Relaxed structures: Y2TaNbO8

In Y2TaNbO8, one O atom in 16 (site 3 of 8) was replaced by N, F or P. All runs used one cell of 24 atoms, in which the atoms and the lattice relaxed.

N substituting for O (site 3 of 8) in Y2TaNbO8 (P1), 1 in 16, spin-polarized, relaxed in PBEsol:
24
Lattice="-4.3073 -0.0002 -5.3737 5.1376 5.2071 0.0406 5.1237 -5.1933 0.0516" pbc="T T T"
Y -0.578 2.71 -5.157
Y -0.642 -2.488 -5.111
O 1.374 -3.195 -4.772
O 1.403 1.976 -4.719
O 3.037 -1.325 -3.884
O 2.99 3.891 -3.893
O -1.618 1.151 -3.846
O 3.488 1.148 -3.716
O 0.237 -1.635 -3.003
O 5.384 -1.621 -2.953
Nb 1.882 -2.831 -2.902
Nb 1.87 2.3 -2.848
Ta -1.132 -0.27 -2.477
Ta 4.084 -0.284 -2.393
O 0.559 0.987 -2.301
O 5.73 0.975 -2.269
N 2.835 -3.943 -1.462
O 2.535 -1.414 -1.549
O 2.505 3.747 -1.546
O 2.958 1.278 -1.393
O 4.584 -0.607 -0.511
O 4.582 4.602 -0.545
Y 1.432 0.116 -0.197
Y 6.564 0.076 -0.073

P substituting for O (site 3 of 8) in Y2TaNbO8 (P1), 1 in 16, spin-polarized, relaxed in PBEsol:
24
Lattice="-4.3875 -0.1407 -5.4454 5.1905 5.2769 0.2127 5.2723 -5.3542 -0.1258" pbc="T T T"
Y -0.598 -2.492 -5.107
Y -0.725 2.533 -5.057
O 1.422 -3.467 -4.948
O 1.314 1.781 -4.641
O 3.113 -1.529 -4.029
O 2.973 3.757 -3.806
O -1.754 0.947 -3.713
O 3.513 0.983 -3.734
O 0.338 -1.648 -3.247
Nb 1.804 -2.982 -3.122
O 5.482 -1.766 -3.047
Nb 1.791 2.213 -2.813
Ta -1.173 -0.634 -2.488
Ta 4.112 -0.445 -2.461
O 0.608 0.857 -2.29
O 5.794 0.952 -2.256
P 3.579 -3.837 -1.711
O 2.54 -1.36 -1.595
O 7.741 -1.551 -1.511
O 2.967 1.313 -1.352
O 4.729 -0.64 -0.593
O 4.802 4.264 -0.529
Y 1.392 0.096 -0.22
Y 6.676 0.115 -0.119
